Trigonal MgZn3Ge2O8 from first principles

MgZn3Ge2O8 was modelled from Mg2GeO4 (Fd-3m) by replacing 75% of the Mg by Zn in an ordered pattern.

The geometry is from PBEsol (VASP, 520 eV cutoff) under symmetry constraints. Single-point runs followed with G0W0@HSE06 (VASP), the hybrid HSE06 (VASP) and evGW0@r2SCAN (VASP).

Computing times, on virtual CPUs of a shared AMD EPYC server
Method | k-points | One run
PBEsol (VASP) | 6×6×6 | 4.5 min on 1 CPU
HSE06 (VASP) | 3×3×3 | 10 min on 8 CPUs
G0W0@HSE06 (VASP) | 2×2×2 | 17 min on 16 CPUs
evGW0@r2SCAN (VASP) | 2×2×2 | 7.4 min on 16 CPUs
One run is the wall time to compute the 14-atom cell from scratch, at fixed geometry with those k-points, plus any analysis of its bands, orbitals and charges, which differs between methods. Semilocal runs correct the energies, forces and stresses of HSE06 (VASP) for a coarse k-mesh, and a single run's time leaves them out.

The G0W0@HSE06 gap is rough, as its basis and k-mesh aren't fully converged. The evGW0@r2SCAN gap is rough, as its basis and k-mesh aren't fully converged. The HSE06 k-mesh is coarse, which can put its gap about 0.05 eV off.

Trigonal, R-3m (No. 166, hexagonal axes), with a = 5.877 Å, c = 14.469 Å
O 18h (0.1670, 0.3340, 0.0820), 6c (0, 0, 0.2513)
Zn 9d (0, 1/2, 1/2)
Mg 3a (0, 0, 0)
Ge 6c (0, 0, 0.3753)

Mg has 6 O at 2.07 Å; Zn has 6 O at 2.09 Å; Ge has 4 O at 1.79 to 1.80 Å.

Property | Method and value
Band gap (eV) | PBEsol gives 1.63, G0W0@HSE06 gives 4.55, HSE06 gives 3.59, evGW0@r2SCAN gives 4.35
Formation energy (eV/atom) | PBEsol gives −1.810
Volume per atom (Å³) | PBEsol gives 10.30
Mean static permittivity | PBEsol gives 11.6
Bulk modulus (GPa) | PBEsol gives 183
Harmonic-mean electron mass (m_e) | PBEsol gives 0.247, HSE06 gives 0.280
Harmonic-mean hole mass (m_e) | PBEsol gives 1.21, HSE06 gives 1.18

In PBEsol the gap is direct; the valence edge is mainly O p; the conduction edge is mainly O s, Zn s and Ge s.

At 0 K, PBEsol finds no imaginary vibration at the zone centre. Its PBEsol energy of mixing from Mg2GeO4 and Zn2GeO4 in the Fd-3m structure is −4 meV/atom.